Relaxed structures: Ba2AlTaO6

In Ba2AlTaO6, every Al atom was replaced by Sc or La. Each began in the structure of Ba2AlTaO6, and the atoms and the lattice relaxed within its symmetry.

Ba2AlTaO6 (P4/mmm), relaxed in LAK (VASP):
{"group": "P4/mmm", "cell": {"a": 4.036, "c": 8.091}, "sites": [["Al", "1b", 0, 0, 0.5], ["Ba", "2h", 0.5, 0.5, 0.2743], ["O", "2e", 0, 0.5, 0.5], ["O", "2f", 0, 0.5, 0], ["O", "2g", 0, 0, 0.2455], ["Ta", "1a", 0, 0, 0]]}

Ba2AlTaO6 (P4/mmm), relaxed in AM05 (SIESTA):
{"group": "P4/mmm", "cell": {"a": 3.996, "c": 8.008}, "sites": [["Al", "1b", 0, 0, 0.5], ["Ba", "2h", 0.5, 0.5, 0.274], ["O", "2e", 0, 0.5, 0.5], ["O", "2f", 0, 0.5, 0], ["O", "2g", 0, 0, 0.2458], ["Ta", "1a", 0, 0, 0]]}

Ba2ScTaO6 (P4/mmm), relaxed in LAK (VASP):
{"group": "P4/mmm", "cell": {"a": 4.144, "c": 8.394}, "sites": [["Ba", "2h", 0.5, 0.5, 0.2701], ["O", "2e", 0, 0.5, 0.5], ["O", "2f", 0, 0.5, 0], ["O", "2g", 0, 0, 0.2328], ["Sc", "1b", 0, 0, 0.5], ["Ta", "1a", 0, 0, 0]]}

Ba2ScTaO6 (P4/mmm), relaxed in AM05 (SIESTA):
{"group": "P4/mmm", "cell": {"a": 4.089, "c": 8.288}, "sites": [["Ba", "2h", 0.5, 0.5, 0.2704], ["O", "2e", 0, 0.5, 0.5], ["O", "2f", 0, 0.5, 0], ["O", "2g", 0, 0, 0.2346], ["Sc", "1b", 0, 0, 0.5], ["Ta", "1a", 0, 0, 0]]}

Ba2LaTaO6 (P4/mmm), unstable to distortion according to a learned potential, relaxed in PBEsol (VASP):
{"group": "P4/mmm", "cell": {"a": 4.33, "c": 8.724}, "sites": [["Ba", "2h", 0.5, 0.5, 0.2555], ["La", "1b", 0, 0, 0.5], ["O", "2e", 0, 0.5, 0.5], ["O", "2f", 0, 0.5, 0], ["O", "2g", 0, 0, 0.2187], ["Ta", "1a", 0, 0, 0]]}

Ba2LaTaO6 (P4/mmm), unstable to distortion according to a learned potential, relaxed in LAK (VASP):
{"group": "P4/mmm", "cell": {"a": 4.401, "c": 8.847}, "sites": [["Ba", "2h", 0.5, 0.5, 0.2569], ["La", "1b", 0, 0, 0.5], ["O", "2e", 0, 0.5, 0.5], ["O", "2f", 0, 0.5, 0], ["O", "2g", 0, 0, 0.2155], ["Ta", "1a", 0, 0, 0]]}

Ba2LaTaO6 (P4/mmm), unstable to distortion according to a learned potential, relaxed in AM05 (SIESTA):
{"group": "P4/mmm", "cell": {"a": 4.339, "c": 8.734}, "sites": [["Ba", "2h", 0.5, 0.5, 0.2541], ["La", "1b", 0, 0, 0.5], ["O", "2e", 0, 0.5, 0.5], ["O", "2f", 0, 0.5, 0], ["O", "2g", 0, 0, 0.2179], ["Ta", "1a", 0, 0, 0]]}

Ba2ScTaO6 (P4/mmm), held on the lattice of Ba2AlTaO6, relaxed in PBEsol (VASP):
{"group": "P4/mmm", "cell": {"a": 3.992, "c": 7.973}, "sites": [["Ba", "2h", 0.5, 0.5, 0.2705], ["O", "2e", 0, 0.5, 0.5], ["O", "2f", 0, 0.5, 0], ["O", "2g", 0, 0, 0.2398], ["Sc", "1b", 0, 0, 0.5], ["Ta", "1a", 0, 0, 0]]}

Ba2ScTaO6 (P4/mmm), held on the lattice of Ba2AlTaO6, relaxed in LAK (VASP):
{"group": "P4/mmm", "cell": {"a": 4.036, "c": 8.092}, "sites": [["Ba", "2h", 0.5, 0.5, 0.2697], ["O", "2e", 0, 0.5, 0.5], ["O", "2f", 0, 0.5, 0], ["O", "2g", 0, 0, 0.2374], ["Sc", "1b", 0, 0, 0.5], ["Ta", "1a", 0, 0, 0]]}

Ba2ScTaO6 (P4/mmm), held on the lattice of Ba2AlTaO6, relaxed in AM05 (SIESTA):
{"group": "P4/mmm", "cell": {"a": 3.996, "c": 8.009}, "sites": [["Ba", "2h", 0.5, 0.5, 0.2696], ["O", "2e", 0, 0.5, 0.5], ["O", "2f", 0, 0.5, 0], ["O", "2g", 0, 0, 0.2388], ["Sc", "1b", 0, 0, 0.5], ["Ta", "1a", 0, 0, 0]]}
